Ga6AsSb5 (C222)

The starting structure is that of GaSb (F-43m), with 1/6 of the Sb replaced by As in one ordered arrangement.

How was it computed?
r2SCAN: meta-GGA DFT (VASP), gave the structure
G0W0@r2SCAN: many-body GW (VASP), at the r2SCAN geometry
PBEsol: plane-wave DFT (VASP), relaxed for itself

Computing times, on virtual CPUs of a shared Intel Xeon server
Method | k-points | One run
r2SCAN (VASP) | 6×6×6 | not given
r2SCAN (GPAW) | 6×6×6 | 16 min on 8 CPUs
PBEsol (VASP) | 6×6×6 | not given
r2SCAN-L (VASP) | 6×6×6 | not given
HSE06 (VASP) | 3×3×3 | not given
G0W0@r2SCAN (VASP) | 3×3×3 | not given
evGW@r2SCAN (VASP) | 2×2×2 | not given
One run is the wall time to compute the 12-atom cell from scratch, at fixed geometry with those k-points, plus any analysis of its bands, orbitals and charges, which differs between methods.

The G0W0@r2SCAN gap is rough, as its basis and k-mesh aren't fully converged. Spin-orbit coupling is left out of the properties listed below, though the crystal holds Sb.

Where are the atoms?
Orthorhombic, C222 (No. 21), with a = 6.059 Å, b = 18.160 Å, c = 6.057 Å
Ga 8l (0.240, 0.0794, 0.738), 4k (1/4, 1/4, 0.243)
As 2d (0, 0, 1/2)
Sb 4g (0, 0.1635, 0), 4h (0, 0.3340, 1/2), 2b (0, 1/2, 0)

What is known of its stability?
At 0 K, the machine-learned potential PET-MAD-S 1.6 finds no imaginary vibration in a supercell of 24 atoms.

What does the calculation predict?
Property | r2SCAN | G0W0@r2SCAN | PBEsol
Band gap (eV) | 0.36 | 0.90 | 0.00
Formation energy (eV/atom) | −0.256 | n/a | −0.143
Volume per atom (Å³) | 27.77 | n/a | 27.52
Harmonic-mean electron mass (m_e) | 0.023 | n/a | n/a
Harmonic-mean hole mass (m_e) | 0.06 | n/a | n/a

In r2SCAN the gap is direct; the valence edge is mainly Sb p; the conduction edge is mainly Ga s and Sb s. In GPAW, r2SCAN gives a band gap of 0.45 eV. evGW@r2SCAN tends to overestimate gaps. The self-consistent evGW@r2SCAN in the program VASP gives a band gap of 0.91 eV.